Relaxed structures: BaSrSn4

In BaSrSn4, every Ba atom was replaced by Ca, La or Eu. Each began in the structure of BaSrSn4, and the atoms and the lattice relaxed within its symmetry.

BaSrSn4 (P2/m), relaxed in BEEF-vdW (VASP):
{"group": "P2/m", "cell": {"a": 5.584, "b": 4.733, "c": 8.17, "beta": 90.25}, "sites": [["Ba", "1f", 0, 0.5, 0.5], ["Sn", "2m", 0.4018, 0, 0.6723], ["Sn", "2n", 0.377, 0.5, 0.1605], ["Sr", "1a", 0, 0, 0]]}

BaSrSn4 (P2/m), relaxed in WC (SIESTA):
{"group": "P2/m", "cell": {"a": 5.421, "b": 4.643, "c": 8.001, "beta": 90.35}, "sites": [["Ba", "1f", 0, 0.5, 0.5], ["Sn", "2m", 0.4002, 0, 0.6723], ["Sn", "2n", 0.3759, 0.5, 0.1606], ["Sr", "1a", 0, 0, 0]]}

SrCaSn4 (P2/m), relaxed in PBEsol (VASP):
{"group": "P2/m", "cell": {"a": 5.21, "b": 4.539, "c": 7.78, "beta": 90.49}, "sites": [["Ca", "1f", 0, 0.5, 0.5], ["Sn", "2m", 0.3656, 0, 0.6596], ["Sn", "2n", 0.3937, 0.5, 0.1734], ["Sr", "1a", 0, 0, 0]]}

SrCaSn4 (P2/m), relaxed in BEEF-vdW (VASP):
{"group": "P2/m", "cell": {"a": 5.408, "b": 4.632, "c": 7.971, "beta": 90.35}, "sites": [["Ca", "1f", 0, 0.5, 0.5], ["Sn", "2m", 0.3663, 0, 0.6597], ["Sn", "2n", 0.3927, 0.5, 0.1733], ["Sr", "1a", 0, 0, 0]]}

SrCaSn4 (P2/m), relaxed in WC (SIESTA):
{"group": "P2/m", "cell": {"a": 5.241, "b": 4.554, "c": 7.814, "beta": 90.46}, "sites": [["Ca", "1f", 0, 0.5, 0.5], ["Sn", "2m", 0.3641, 0, 0.6596], ["Sn", "2n", 0.3911, 0.5, 0.1733], ["Sr", "1a", 0, 0, 0]]}

SrLaSn4 (P2/m), relaxed in PBEsol (VASP):
{"group": "P2/m", "cell": {"a": 4.661, "b": 4.708, "c": 8.301, "beta": 90.65}, "sites": [["La", "1f", 0, 0.5, 0.5], ["Sn", "2m", 0.3856, 0, 0.3379], ["Sn", "2n", 0.4005, 0.5, 0.8293], ["Sr", "1a", 0, 0, 0]]}

SrLaSn4 (P2/m), relaxed in BEEF-vdW (VASP) (doubtful: it relaxed to a cell whose proportions differ from the given one's by over 8%):
{"group": "P2/m", "cell": {"a": 4.838, "b": 4.635, "c": 8.809, "beta": 93.24}, "sites": [["La", "1f", 0, 0.5, 0.5], ["Sn", "2m", 0.3827, 0, 0.3398], ["Sn", "2n", 0.3984, 0.5, 0.8285], ["Sr", "1a", 0, 0, 0]]}

SrLaSn4 (P2/m), relaxed in WC (SIESTA):
{"group": "P2/m", "cell": {"a": 4.686, "b": 4.694, "c": 8.426, "beta": 91.23}, "sites": [["La", "1f", 0, 0.5, 0.5], ["Sn", "2m", 0.3821, 0, 0.3381], ["Sn", "2n", 0.3965, 0.5, 0.8297], ["Sr", "1a", 0, 0, 0]]}

SrCaSn4 (P2/m), held on the lattice of BaSrSn4, relaxed in r2SCAN (VASP):
{"group": "P2/m", "cell": {"a": 5.55, "b": 4.646, "c": 8.03, "beta": 90.19}, "sites": [["Ca", "1f", 0, 0.5, 0.5], ["Sn", "2m", 0.3739, 0, 0.6601], ["Sn", "2n", 0.3983, 0.5, 0.1729], ["Sr", "1a", 0, 0, 0]]}

SrCaSn4 (P2/m), held on the lattice of BaSrSn4, relaxed in PBEsol (VASP):
{"group": "P2/m", "cell": {"a": 5.383, "b": 4.628, "c": 7.979, "beta": 90.32}, "sites": [["Ca", "1f", 0, 0.5, 0.5], ["Sn", "2m", 0.3701, 0, 0.6598], ["Sn", "2n", 0.3968, 0.5, 0.1731], ["Sr", "1a", 0, 0, 0]]}

SrCaSn4 (P2/m), held on the lattice of BaSrSn4, relaxed in BEEF-vdW (VASP):
{"group": "P2/m", "cell": {"a": 5.583, "b": 4.732, "c": 8.171, "beta": 90.24}, "sites": [["Ca", "1f", 0, 0.5, 0.5], ["Sn", "2m", 0.3704, 0, 0.6598], ["Sn", "2n", 0.3953, 0.5, 0.1732], ["Sr", "1a", 0, 0, 0]]}

SrCaSn4 (P2/m), held on the lattice of BaSrSn4, relaxed in WC (SIESTA):
{"group": "P2/m", "cell": {"a": 5.421, "b": 4.643, "c": 8.002, "beta": 90.34}, "sites": [["Ca", "1f", 0, 0.5, 0.5], ["Sn", "2m", 0.3691, 0, 0.6598], ["Sn", "2n", 0.3941, 0.5, 0.1729], ["Sr", "1a", 0, 0, 0]]}
